Relaxed structures: ZrTi3S8

Hydrostatic pressure was applied to ZrTi3S8. The atoms and the lattice relaxed at each pressure.

ZrTi3S8 (R-3m), relaxed in TM (VASP):
{"group": "R-3m", "cell": {"a": 6.885, "c": 17.518}, "sites": [["S", "6c", 0, 0, 0.2463], ["S", "18h", 0.0053, 0.5026, 0.2454], ["Ti", "9d", 0, 0.5, 0.5], ["Zr", "3a", 0, 0, 0]]}

ZrTi3S8 (R-3m), relaxed in r2SCAN+rVV10 (our DFT code):
{"group": "R-3m", "cell": {"a": 6.921, "c": 17.645}, "sites": [["S", "6c", 0, 0, 0.2449], ["S", "18h", 0.0018, 0.5009, 0.2449], ["Ti", "9d", 0, 0.5, 0.5], ["Zr", "3a", 0, 0, 0]]}

ZrTi3S8 (R-3m), relaxed in HISS (our DFT code):
{"group": "R-3m", "cell": {"a": 6.95, "c": 17.711}, "sites": [["S", "6c", 0, 0, 0.243], ["S", "18h", 0.0033, 0.5016, 0.7561], ["Ti", "9d", 0, 0.5, 0.5], ["Zr", "3a", 0, 0, 0]]}

ZrTi3S8 (R-3m), relaxed in optB88-vdW (CP2K):
{"group": "R-3m", "cell": {"a": 6.912, "c": 17.612}, "sites": [["S", "6c", 0, 0, 0.2457], ["S", "18h", 0.0039, 0.502, 0.2454], ["Ti", "9d", 0, 0.5, 0.5], ["Zr", "3a", 0, 0, 0]]}

ZrTi3S8 (R-3m), at 1.5 GPa, relaxed in r2SCAN (our DFT code):
{"group": "R-3m", "cell": {"a": 6.903, "c": 17.602}, "sites": [["S", "6c", 0, 0, 0.245], ["S", "18h", 0.0023, 0.5011, 0.245], ["Ti", "9d", 0, 0.5, 0.5], ["Zr", "3a", 0, 0, 0]]}

ZrTi3S8 (R-3m), at 1.5 GPa, relaxed in PBEsol (VASP):
{"group": "R-3m", "cell": {"a": 6.763, "c": 17.294}, "sites": [["S", "6c", 0, 0, 0.2474], ["S", "18h", 0.0101, 0.505, 0.2457], ["Ti", "9d", 0, 0.5, 0.5], ["Zr", "3a", 0, 0, 0]]}

ZrTi3S8 (R-3m), at 1.5 GPa, relaxed in LDA (our DFT code):
{"group": "R-3m", "cell": {"a": 6.69, "c": 17.112}, "sites": [["S", "6c", 0, 0, 0.2481], ["S", "18h", 0.0125, 0.5063, 0.2459], ["Ti", "9d", 0, 0.5, 0.5], ["Zr", "3a", 0, 0, 0]]}

ZrTi3S8 (R-3m), at 1.5 GPa, relaxed in TM (VASP):
{"group": "R-3m", "cell": {"a": 6.827, "c": 17.349}, "sites": [["S", "6c", 0, 0, 0.2476], ["S", "18h", 0.0087, 0.5043, 0.2459], ["Ti", "9d", 0, 0.5, 0.5], ["Zr", "3a", 0, 0, 0]]}

ZrTi3S8 (R-3m), at 1.5 GPa, relaxed in r2SCAN+rVV10 (our DFT code):
{"group": "R-3m", "cell": {"a": 6.863, "c": 17.484}, "sites": [["S", "6c", 0, 0, 0.2461], ["S", "18h", 0.0051, 0.5025, 0.2453], ["Ti", "9d", 0, 0.5, 0.5], ["Zr", "3a", 0, 0, 0]]}

ZrTi3S8 (R-3m), at 1.5 GPa, relaxed in HISS (our DFT code):
{"group": "R-3m", "cell": {"a": 6.895, "c": 17.544}, "sites": [["S", "6c", 0, 0, 0.2442], ["S", "18h", 0, 0.5, 0.7557], ["Ti", "9d", 0, 0.5, 0.5], ["Zr", "3a", 0, 0, 0]]}

ZrTi3S8 (R-3m), at 1.5 GPa, relaxed in HSE06 (our DFT code):
{"group": "R-3m", "cell": {"a": 6.906, "c": 17.55}, "sites": [["S", "6c", 0, 0, 0.2446], ["S", "18h", 0.0007, 0.5004, 0.2446], ["Ti", "9d", 0, 0.5, 0.5], ["Zr", "3a", 0, 0, 0]]}

ZrTi3S8 (R-3m), at 3 GPa, relaxed in r2SCAN (our DFT code):
{"group": "R-3m", "cell": {"a": 6.848, "c": 17.449}, "sites": [["S", "6c", 0, 0, 0.2462], ["S", "18h", 0.0054, 0.5027, 0.2454], ["Ti", "9d", 0, 0.5, 0.5], ["Zr", "3a", 0, 0, 0]]}

ZrTi3S8 (R-3m), at 3 GPa, relaxed in PBEsol (VASP):
{"group": "R-3m", "cell": {"a": 6.71, "c": 17.138}, "sites": [["S", "6c", 0, 0, 0.2486], ["S", "18h", 0.0134, 0.5067, 0.2462], ["Ti", "9d", 0, 0.5, 0.5], ["Zr", "3a", 0, 0, 0]]}

ZrTi3S8 (R-3m), at 3 GPa, relaxed in LDA (our DFT code):
{"group": "R-3m", "cell": {"a": 6.642, "c": 16.955}, "sites": [["S", "6c", 0, 0, 0.2493], ["S", "18h", 0.0157, 0.5078, 0.2463], ["Ti", "9d", 0, 0.5, 0.5], ["Zr", "3a", 0, 0, 0]]}

ZrTi3S8 (R-3m), at 3 GPa, relaxed in TM (VASP):
{"group": "R-3m", "cell": {"a": 6.776, "c": 17.213}, "sites": [["S", "6c", 0, 0, 0.2487], ["S", "18h", 0.0115, 0.5058, 0.2462], ["Ti", "9d", 0, 0.5, 0.5], ["Zr", "3a", 0, 0, 0]]}

ZrTi3S8 (R-3m), at 3 GPa, relaxed in r2SCAN+rVV10 (our DFT code):
{"group": "R-3m", "cell": {"a": 6.811, "c": 17.339}, "sites": [["S", "6c", 0, 0, 0.2472], ["S", "18h", 0.008, 0.504, 0.2457], ["Ti", "9d", 0, 0.5, 0.5], ["Zr", "3a", 0, 0, 0]]}

ZrTi3S8 (R-3m), at 3 GPa, relaxed in HISS (our DFT code):
{"group": "R-3m", "cell": {"a": 6.842, "c": 17.395}, "sites": [["S", "6c", 0, 0, 0.2454], ["S", "18h", 0.003, 0.5015, 0.2447], ["Ti", "9d", 0, 0.5, 0.5], ["Zr", "3a", 0, 0, 0]]}

ZrTi3S8 (R-3m), at 3 GPa, relaxed in HSE06 (our DFT code):
{"group": "R-3m", "cell": {"a": 6.85, "c": 17.394}, "sites": [["S", "6c", 0, 0, 0.2458], ["S", "18h", 0.004, 0.502, 0.245], ["Ti", "9d", 0, 0.5, 0.5], ["Zr", "3a", 0, 0, 0]]}

ZrTi3S8 (R-3m), at 6 GPa, relaxed in r2SCAN (our DFT code):
{"group": "R-3m", "cell": {"a": 6.754, "c": 17.184}, "sites": [["S", "6c", 0, 0, 0.2482], ["S", "18h", 0.0107, 0.5054, 0.246], ["Ti", "9d", 0, 0.5, 0.5], ["Zr", "3a", 0, 0, 0]]}

ZrTi3S8 (R-3m), at 6 GPa, relaxed in PBEsol (VASP):
{"group": "R-3m", "cell": {"a": 6.621, "c": 16.853}, "sites": [["S", "6c", 0, 0, 0.2509], ["S", "18h", 0.019, 0.5095, 0.2469], ["Ti", "9d", 0, 0.5, 0.5], ["Zr", "3a", 0, 0, 0]]}

ZrTi3S8 (R-3m), at 6 GPa, relaxed in LDA (our DFT code):
{"group": "R-3m", "cell": {"a": 6.561, "c": 16.709}, "sites": [["S", "6c", 0, 0, 0.2512], ["S", "18h", 0.0206, 0.5103, 0.247], ["Ti", "9d", 0, 0.5, 0.5], ["Zr", "3a", 0, 0, 0]]}

ZrTi3S8 (R-3m), at 6 GPa, relaxed in TM (VASP):
{"group": "R-3m", "cell": {"a": 6.69, "c": 16.953}, "sites": [["S", "6c", 0, 0, 0.2506], ["S", "18h", 0.0165, 0.5083, 0.2469], ["Ti", "9d", 0, 0.5, 0.5], ["Zr", "3a", 0, 0, 0]]}

ZrTi3S8 (R-3m), at 6 GPa, relaxed in r2SCAN+rVV10 (our DFT code):
{"group": "R-3m", "cell": {"a": 6.723, "c": 17.088}, "sites": [["S", "6c", 0, 0, 0.2491], ["S", "18h", 0.0129, 0.5065, 0.2463], ["Ti", "9d", 0, 0.5, 0.5], ["Zr", "3a", 0, 0, 0]]}

ZrTi3S8 (R-3m), at 6 GPa, relaxed in HISS (our DFT code):
{"group": "R-3m", "cell": {"a": 6.754, "c": 17.128}, "sites": [["S", "6c", 0, 0, 0.2474], ["S", "18h", 0.0081, 0.5041, 0.2454], ["Ti", "9d", 0, 0.5, 0.5], ["Zr", "3a", 0, 0, 0]]}

ZrTi3S8 (R-3m), at 6 GPa, relaxed in HSE06 (VASP):
{"group": "R-3m", "cell": {"a": 6.723, "c": 17.116}, "sites": [["S", "6c", 0, 0, 0.2482], ["S", "18h", 0.0108, 0.5054, 0.2458], ["Ti", "9d", 0, 0.5, 0.5], ["Zr", "3a", 0, 0, 0]]}

ZrTi3S8 (R-3m), at 6 GPa, relaxed in optB88-vdW (CP2K):
{"group": "R-3m", "cell": {"a": 6.717, "c": 17.049}, "sites": [["S", "6c", 0, 0, 0.2499], ["S", "18h", 0.0148, 0.5074, 0.2468], ["Ti", "9d", 0, 0.5, 0.5], ["Zr", "3a", 0, 0, 0]]}
